Trigonal Bi2InSbSe6 from first principles

This crystal was built from Bi2InSbTe6 (R3m; itself made from Bi2Te3 by substitution) by replacing Te by Se.

Quantum ESPRESSO relaxed the cell in PBE+D3(BJ), with GBRV 1.5 ultrasoft PBE pseudopotentials, cutoffs of 50 Ry for the orbitals and 400 Ry for the density, and Gaussian smearing of 0.1 eV. That geometry also served for the hybrid HSE06 (VASP) and r2SCAN+rVV10 (VASP).

Computing times, on virtual CPUs of a shared server
Method | k-points | One run
PBE+D3(BJ) (Quantum ESPRESSO) | 7×7×7 | 6.6 min on 8 CPUs
r2SCAN+rVV10 (VASP) | 7×7×7 | not given
HSE06 (VASP) | 4×4×4 | not given
One run is the wall time to compute the 10-atom cell from scratch, at fixed geometry with those k-points, plus any analysis of its bands, orbitals and charges, which differs between methods.

Spin-orbit coupling is left out of the properties listed below, though the crystal holds Bi.

Property | Method and value
Band gap (eV) | PBE+D3(BJ) gives 0.31, HSE06 gives 0.60, r2SCAN+rVV10 gives 0.46
Formation energy (eV/atom) | PBE+D3(BJ) gives −0.388
Volume per atom (Å³) | PBE+D3(BJ) gives 26.84
Harmonic-mean electron mass (m_e) | r2SCAN+rVV10 gives 0.169
Harmonic-mean hole mass (m_e) | r2SCAN+rVV10 gives 0.34

In PBE+D3(BJ) the gap is direct. rVV10 in the program VASP disagrees on the volume per atom, giving 28.74 Å³.

data_Bi2InSbSe6
_symmetry_space_group_name_H-M 'R3m'
_symmetry_Int_Tables_number 160
_cell_length_a 4.071
_cell_length_b 4.071
_cell_length_c 56.107
_cell_angle_alpha 90
_cell_angle_beta 90
_cell_angle_gamma 120
loop_
_atom_site_label
_atom_site_fract_x
_atom_site_fract_y
_atom_site_fract_z
In1 0 0 0.2014
Sb1 0 0 0.2985
Se1 0 0 0.6046
Se2 0 0 0.9983
Se3 0 0 0.8916
Se4 0 0 0.1063
Se5 0 0 0.5033
Se6 0 0 0.3951
Bi1 0 0 0.6994
Bi2 0 0 0.8015

In has 6 Se at 2.69 to 2.94 Å; Bi has 6 Se at 2.84 to 3.07 Å; Sb has 6 Se at 2.80 to 3.00 Å.